Relaxed structures: MgZnS2

One point defect at a time was put into MgZnS2: Zn-on-Mg antisite; S vacancy (site 2 of 2). The perfect cell has 32 atoms. Its lattice was held, and the atoms relaxed.

MgZnS2 (Pna21), relaxed in HSE06 (our DFT code):
{"group": "Pna2_1", "cell": {"a": 6.797, "b": 7.875, "c": 6.376}, "sites": [["Mg", "4a", 0.0866, 0.1238, 0.9997], ["S", "4a", 0.0752, 0.6191, 0.3713], ["S", "4a", 0.0899, 0.1312, 0.3848], ["Zn", "4a", 0.0805, 0.6257, 0.0017]]}

MgZnS2 (Pna21), relaxed in r2SCAN+D3(BJ) (our DFT code):
{"group": "Pna2_1", "cell": {"a": 6.74, "b": 7.802, "c": 6.33}, "sites": [["Mg", "4a", 0.087, 0.1235, 0.9998], ["S", "4a", 0.0743, 0.6184, 0.3703], ["S", "4a", 0.0909, 0.132, 0.3853], ["Zn", "4a", 0.0803, 0.6258, 0.0021]]}

MgZnS2 (Pna21), relaxed in LDA (CP2K):
{"group": "Pna2_1", "cell": {"a": 6.701, "b": 7.771, "c": 6.309}, "sites": [["Mg", "4a", 0.0879, 0.3773, 0.9999], ["S", "4a", 0.0713, 0.8837, 0.3674], ["S", "4a", 0.0927, 0.3651, 0.3879], ["Zn", "4a", 0.0802, 0.8744, 0.0023]]}

A neutral Zn-on-Mg antisite in MgZnS2 (Pna21), 32-atom cell, relaxed in HSE06 (our DFT code):
32
Lattice="-6.7969 0 -6.3755 6.7969 0 -6.3755 0 -7.8752 -6.3755" pbc="T T T"
S 0.609 -6.843 -16.691
Zn -0.537 -4.942 -15.912
S -3.92 -6.938 -13.589
S 2.814 -6.943 -13.545
S -0.47 -4.934 -13.546
Mg -2.792 -4.935 -12.75
Mg 3.967 -4.921 -12.753
Zn 0.591 -6.895 -12.734
Zn 0.552 -2.956 -12.742
S 0.614 -6.836 -10.357
S 0.509 -2.99 -10.381
S -2.877 -0.939 -10.382
S -2.793 -4.98 -10.291
S 4.019 -4.969 -10.294
Zn 2.848 -6.885 -9.575
Zn -0.546 -4.929 -9.57
Mg -3.984 -2.962 -9.565
Mg 2.811 -2.963 -9.564
Zn -3.966 -6.887 -9.535
Mg -0.58 -0.961 -9.543
S -0.524 -4.868 -7.208
S -3.998 -2.891 -7.107
S 2.796 -2.921 -7.106
S -0.571 -0.972 -7.076
S 6.174 -1.04 -7.127
Mg 0.579 -6.9 -6.39
Zn 0.551 -2.939 -6.362
Zn -2.836 -0.968 -6.362
Zn 3.929 -0.989 -6.366
S 0.51 -3.007 -4.002
S -2.892 -0.93 -4.003
Mg -0.585 -0.968 -3.213

A neutral Zn-on-Mg antisite in MgZnS2 (Pna21), 32-atom cell, relaxed in PBEsol (our DFT code):
32
Lattice="-6.7446 0 -6.3312 6.7446 0 -6.3312 0 -7.819 -6.3312" pbc="T T T"
S 0.615 -6.78 -16.566
Zn -0.528 -4.912 -15.794
S -3.877 -6.901 -13.513
S 2.785 -6.911 -13.456
S -0.438 -4.901 -13.457
Mg -2.76 -4.901 -12.662
Mg 3.936 -4.887 -12.667
Zn 0.545 -2.935 -12.654
Zn 0.592 -6.847 -12.642
S 0.624 -6.769 -10.293
S 0.487 -2.979 -10.323
S -2.867 -0.92 -10.323
S -2.761 -4.964 -10.205
S 4.003 -4.948 -10.21
Zn -3.937 -6.838 -9.461
Zn 2.829 -6.835 -9.512
Zn -0.537 -4.896 -9.506
Mg -3.958 -2.945 -9.5
Mg 2.784 -2.946 -9.499
Mg -0.58 -0.948 -9.468
S -0.508 -4.817 -7.173
S 6.111 -1.05 -7.072
S -3.975 -2.852 -7.045
S 2.763 -2.889 -7.043
S -0.566 -0.961 -7.002
Mg 0.576 -6.855 -6.35
Zn 0.543 -2.914 -6.315
Zn -2.813 -0.958 -6.316
Zn 3.893 -0.982 -6.322
S 0.49 -3.001 -3.985
S -2.887 -0.908 -3.986
Mg -0.583 -0.954 -3.2

A neutral Zn-on-Mg antisite in MgZnS2 (Pna21), 32-atom cell, relaxed in r2SCAN (our DFT code):
32
Lattice="-6.7743 0 -6.362 6.7743 0 -6.362 0 -7.8424 -6.362" pbc="T T T"
S 0.614 -6.808 -16.651
Zn -0.532 -4.924 -15.873
S -3.902 -6.915 -13.57
S 2.8 -6.922 -13.52
S -0.456 -4.914 -13.521
Zn 0.592 -6.867 -12.705
Mg -2.777 -4.916 -12.722
Mg 3.955 -4.9 -12.725
Zn 0.548 -2.944 -12.714
S 0.5 -2.983 -10.367
S -2.873 -0.93 -10.367
S 0.62 -6.8 -10.341
S -2.777 -4.969 -10.264
S 4.014 -4.955 -10.268
Zn 2.84 -6.856 -9.556
Zn -0.541 -4.91 -9.55
Zn -3.953 -6.859 -9.51
Mg -3.973 -2.952 -9.544
Mg 2.799 -2.952 -9.543
Mg -0.581 -0.954 -9.518
S -0.517 -4.841 -7.201
S -3.99 -2.87 -7.087
S 2.78 -2.904 -7.085
S -0.57 -0.966 -7.051
S 6.145 -1.044 -7.11
Mg 0.578 -6.873 -6.377
Zn 3.911 -0.985 -6.351
Zn 0.546 -2.924 -6.346
Zn -2.826 -0.962 -6.346
S 0.502 -3.002 -4
S -2.89 -0.919 -4.001
Mg -0.585 -0.961 -3.209

A neutral Zn-on-Mg antisite in MgZnS2 (Pna21), 32-atom cell, relaxed in r2SCAN+D3(BJ) (our DFT code):
32
Lattice="-6.7397 0 -6.3304 6.7397 0 -6.3304 0 -7.8023 -6.3304" pbc="T T T"
S 0.61 -6.774 -16.57
Zn -0.53 -4.899 -15.793
S -3.882 -6.878 -13.502
S 2.786 -6.886 -13.452
S -0.454 -4.889 -13.453
Mg -2.763 -4.89 -12.659
Mg 3.934 -4.875 -12.662
Zn 0.546 -2.928 -12.651
Zn 0.588 -6.832 -12.641
S 0.616 -6.765 -10.289
S 0.497 -2.967 -10.315
S -2.858 -0.926 -10.315
S -2.764 -4.943 -10.214
S 3.993 -4.929 -10.218
Zn -3.934 -6.823 -9.462
Zn 2.825 -6.82 -9.507
Zn -0.539 -4.885 -9.502
Mg -3.953 -2.937 -9.497
Mg 2.785 -2.938 -9.496
Mg -0.578 -0.949 -9.47
S -0.515 -4.817 -7.164
S -3.968 -2.856 -7.053
S 2.766 -2.89 -7.051
S 6.114 -1.038 -7.076
S -0.567 -0.961 -7.017
Mg 0.575 -6.839 -6.346
Zn 0.544 -2.909 -6.315
Zn -2.81 -0.958 -6.315
Zn 3.893 -0.98 -6.319
S 0.5 -2.985 -3.979
S -2.875 -0.915 -3.98
Mg -0.581 -0.956 -3.193

A neutral Zn-on-Mg antisite in MgZnS2 (Pna21), 32-atom cell, relaxed in LDA (CP2K):
32
Lattice="-6.7006 0 -6.3093 6.7006 0 -6.3093 0 -7.7706 -6.3093" pbc="T T T"
S 0.615 -6.732 -16.5
Zn -0.522 -4.883 -15.734
S -3.845 -6.865 -13.479
S 2.761 -6.881 -13.42
S -0.413 -4.871 -13.419
Zn 0.593 -6.803 -12.599
Mg -2.735 -4.864 -12.619
Mg 3.911 -4.859 -12.623
Zn 0.54 -2.917 -12.609
S 0.632 -6.708 -10.271
S 0.476 -2.97 -10.299
S -2.858 -0.908 -10.299
S -2.737 -4.945 -10.161
S 3.987 -4.932 -10.168
Zn 2.809 -6.794 -9.479
Zn -0.531 -4.868 -9.476
Mg -3.937 -2.929 -9.454
Mg 2.765 -2.934 -9.459
Zn -3.913 -6.797 -9.426
Mg -0.583 -0.947 -9.421
S -0.496 -4.777 -7.164
S 2.738 -2.859 -7.009
S -3.954 -2.82 -7.006
S 6.062 -1.058 -7.048
S -0.56 -0.954 -6.956
Mg 0.568 -6.819 -6.325
Zn 0.538 -2.896 -6.289
Zn 3.866 -0.972 -6.299
Zn -2.79 -0.946 -6.292
S 0.476 -2.992 -3.981
S -2.881 -0.894 -3.985
Mg -0.581 -0.936 -3.197

A neutral S vacancy (site 2 of 2) in MgZnS2 (Pna21), 32-atom cell, relaxed in HSE06 (our DFT code):
31
Lattice="-6.7969 0 -6.3755 6.7969 0 -6.3755 0 -7.8752 -6.3755" pbc="T T T"
Zn -0.265 -5.219 -16.043
S 2.83 -6.931 -13.64
S -0.473 -4.9 -13.637
S -3.925 -6.922 -13.537
Mg -2.768 -4.901 -12.77
Mg 3.968 -4.941 -12.757
Zn 0.555 -2.967 -12.755
Mg 0.587 -6.888 -12.707
S 0.518 -3.003 -10.377
S -2.843 -0.898 -10.392
S 0.598 -6.853 -10.26
S -2.846 -4.983 -10.307
S 4.13 -5.029 -10.297
Zn -4.327 -6.806 -9.662
Mg 2.863 -3.004 -9.599
Mg -3.978 -2.93 -9.585
Mg -0.534 -0.926 -9.574
Zn 2.856 -6.862 -9.537
Zn -0.593 -4.943 -9.532
S -0.507 -4.878 -7.161
S -3.995 -2.9 -7.112
S 2.804 -2.9 -7.129
S -0.606 -1.012 -7.12
S 6.213 -0.985 -7.036
Zn 0.564 -2.931 -6.353
Zn 3.926 -0.957 -6.395
Zn -2.856 -0.982 -6.337
Mg 0.614 -6.848 -6.237
S 0.499 -3.027 -3.996
S -2.984 -0.871 -3.987
Mg -0.649 -0.979 -3.15

A neutral S vacancy (site 2 of 2) in MgZnS2 (Pna21), 32-atom cell, relaxed in PBEsol (our DFT code):
31
Lattice="-6.7446 0 -6.3312 6.7446 0 -6.3312 0 -7.819 -6.3312" pbc="T T T"
Zn -0.22 -5.209 -15.94
S 2.814 -6.896 -13.575
S -0.445 -4.855 -13.571
S -3.886 -6.883 -13.453
Mg -2.734 -4.862 -12.689
Mg 3.94 -4.91 -12.671
Zn 0.547 -2.945 -12.665
Mg 0.586 -6.842 -12.611
S 0.493 -3.001 -10.316
S -2.83 -0.874 -10.336
S 0.604 -6.792 -10.17
S -2.823 -4.968 -10.226
S 4.136 -5.019 -10.213
Zn -4.33 -6.743 -9.604
Zn 2.839 -6.811 -9.466
Zn -0.593 -4.913 -9.458
Mg 2.841 -2.997 -9.545
Mg -3.951 -2.908 -9.522
Mg -0.517 -0.893 -9.517
S -0.487 -4.832 -7.119
S 2.772 -2.865 -7.075
S -0.615 -1.017 -7.062
S -3.974 -2.865 -7.05
S 6.161 -0.98 -6.96
Zn 3.892 -0.949 -6.355
Zn 0.556 -2.906 -6.311
Zn -2.837 -0.972 -6.289
Mg 0.623 -6.786 -6.138
S 0.475 -3.024 -3.981
S -2.994 -0.84 -3.968
Mg -0.661 -0.968 -3.117

A neutral S vacancy (site 2 of 2) in MgZnS2 (Pna21), 32-atom cell, relaxed in r2SCAN (our DFT code):
31
Lattice="-6.7743 0 -6.362 6.7743 0 -6.362 0 -7.8424 -6.362" pbc="T T T"
Zn -0.184 -5.25 -16.015
S 2.823 -6.904 -13.622
S -0.457 -4.875 -13.62
S -3.897 -6.895 -13.52
Mg 0.59 -6.857 -12.668
Mg -2.747 -4.874 -12.743
Mg 3.956 -4.921 -12.723
Zn 0.553 -2.959 -12.728
S 0.513 -3.004 -10.362
S -2.839 -0.886 -10.38
S -2.838 -4.966 -10.281
S 4.153 -5.019 -10.267
S 0.604 -6.82 -10.224
Zn -4.384 -6.742 -9.646
Mg 2.863 -2.999 -9.584
Mg -3.97 -2.914 -9.563
Zn 2.859 -6.822 -9.52
Zn -0.598 -4.925 -9.513
Mg -0.548 -0.95 -9.532
S -0.502 -4.842 -7.157
S -3.986 -2.879 -7.09
S 2.789 -2.881 -7.113
S -0.613 -1.013 -7.085
S 6.185 -0.988 -7.015
Zn 3.906 -0.95 -6.386
Mg 0.619 -6.813 -6.263
Zn 0.565 -2.916 -6.33
Zn -2.853 -0.976 -6.307
S 0.487 -3.024 -3.99
S -3.005 -0.842 -3.977
Mg -0.666 -0.974 -3.144

A neutral S vacancy (site 2 of 2) in MgZnS2 (Pna21), 32-atom cell, relaxed in r2SCAN+D3(BJ) (our DFT code):
31
Lattice="-6.7397 0 -6.3304 6.7397 0 -6.3304 0 -7.8023 -6.3304" pbc="T T T"
Zn -0.188 -5.23 -15.944
S 2.804 -6.87 -13.564
S -0.455 -4.853 -13.561
S -3.883 -6.859 -13.447
Mg 3.935 -4.898 -12.665
Mg -2.731 -4.85 -12.681
Zn 0.55 -2.944 -12.665
Mg 0.586 -6.823 -12.604
S 0.509 -2.989 -10.309
S -2.818 -0.879 -10.328
S 0.599 -6.788 -10.173
S 4.136 -4.998 -10.219
S -2.829 -4.946 -10.231
Zn -4.374 -6.714 -9.608
Zn 2.84 -6.79 -9.468
Zn -0.598 -4.902 -9.46
Mg 2.849 -2.99 -9.54
Mg -3.947 -2.896 -9.517
Mg -0.525 -0.917 -9.5
S -0.497 -4.823 -7.115
S -3.963 -2.865 -7.056
S 2.776 -2.868 -7.081
S -0.608 -1.005 -7.06
S 6.159 -0.975 -6.973
Zn 3.887 -0.944 -6.355
Zn 0.561 -2.899 -6.301
Zn -2.834 -0.97 -6.279
Mg 0.618 -6.775 -6.187
S 0.482 -3.01 -3.968
S -2.993 -0.837 -3.956
Mg -0.665 -0.969 -3.121
